Relaxed structures: VMo2PtTe8

In VMo2PtTe8, every V atom was replaced by Nb or Re. Each began in the structure of VMo2PtTe8, and the atoms and the lattice relaxed within its symmetry.

VMo2PtTe8 (P2/m), spin-polarized, unstable to distortion according to a learned potential, relaxed in rev-vdW-DF2 (VASP):
{"group": "P2/m", "cell": {"a": 6.368, "b": 3.657, "c": 13.364, "beta": 90.14}, "sites": [["Mo", "1a", 0, 0, 0], ["Mo", "1e", 0.5, 0.5, 0], ["Pt", "1h", 0.5, 0.5, 0.5], ["Te", "2m", 0.3318, 0, 0.8676], ["Te", "2m", 0.3325, 0, 0.3751], ["Te", "2n", 0.1663, 0.5, 0.6257], ["Te", "2n", 0.1678, 0.5, 0.1333], ["V", "1c", 0, 0, 0.5]]}

VMo2PtTe8 (P2/m), spin-polarized, unstable to distortion according to a learned potential, relaxed in optB88-vdW (SIESTA):
{"group": "P2/m", "cell": {"a": 6.502, "b": 3.739, "c": 13.511, "beta": 90.06}, "sites": [["Mo", "1a", 0, 0, 0], ["Mo", "1e", 0.5, 0.5, 0], ["Pt", "1h", 0.5, 0.5, 0.5], ["Te", "2m", 0.3324, 0, 0.869], ["Te", "2m", 0.3329, 0, 0.3758], ["Te", "2n", 0.1657, 0.5, 0.625], ["Te", "2n", 0.1674, 0.5, 0.1318], ["V", "1c", 0, 0, 0.5]]}

NbMo2PtTe8 (P2/m), unstable to distortion according to a learned potential, relaxed in r2SCAN+rVV10 (VASP):
{"group": "P2/m", "cell": {"a": 6.394, "b": 3.703, "c": 13.651, "beta": 90.35}, "sites": [["Mo", "1a", 0, 0, 0], ["Mo", "1e", 0.5, 0.5, 0], ["Nb", "1c", 0, 0, 0.5], ["Pt", "1h", 0.5, 0.5, 0.5], ["Te", "2m", 0.3315, 0, 0.8727], ["Te", "2m", 0.3386, 0, 0.376], ["Te", "2n", 0.1679, 0.5, 0.1287], ["Te", "2n", 0.1772, 0.5, 0.6285]]}

NbMo2PtTe8 (P2/m), unstable to distortion according to a learned potential, relaxed in optB88-vdW (SIESTA):
{"group": "P2/m", "cell": {"a": 6.521, "b": 3.77, "c": 13.579, "beta": 90.23}, "sites": [["Mo", "1a", 0, 0, 0], ["Mo", "1e", 0.5, 0.5, 0], ["Nb", "1c", 0, 0, 0.5], ["Pt", "1h", 0.5, 0.5, 0.5], ["Te", "2m", 0.3319, 0, 0.8709], ["Te", "2m", 0.3353, 0, 0.3731], ["Te", "2n", 0.1675, 0.5, 0.1307], ["Te", "2n", 0.1736, 0.5, 0.6304]]}

ReMo2PtTe8 (P2/m), unstable to distortion according to a learned potential, relaxed in r2SCAN+rVV10 (VASP):
{"group": "P2/m", "cell": {"a": 6.716, "b": 3.672, "c": 12.539, "beta": 91.74}, "sites": [["Mo", "1a", 0, 0, 0], ["Mo", "1e", 0.5, 0.5, 0], ["Pt", "1h", 0.5, 0.5, 0.5], ["Re", "1c", 0, 0, 0.5], ["Te", "2m", 0.3295, 0, 0.6218], ["Te", "2m", 0.3353, 0, 0.1345], ["Te", "2n", 0.1635, 0.5, 0.8636], ["Te", "2n", 0.1683, 0.5, 0.375]]}

ReMo2PtTe8 (P2/m), unstable to distortion according to a learned potential, relaxed in optB88-vdW (SIESTA):
{"group": "P2/m", "cell": {"a": 6.747, "b": 3.746, "c": 12.86, "beta": 91.36}, "sites": [["Mo", "1a", 0, 0, 0], ["Mo", "1e", 0.5, 0.5, 0], ["Pt", "1h", 0.5, 0.5, 0.5], ["Re", "1c", 0, 0, 0.5], ["Te", "2m", 0.3294, 0, 0.624], ["Te", "2m", 0.3348, 0, 0.1338], ["Te", "2n", 0.1644, 0.5, 0.8648], ["Te", "2n", 0.1652, 0.5, 0.3742]]}
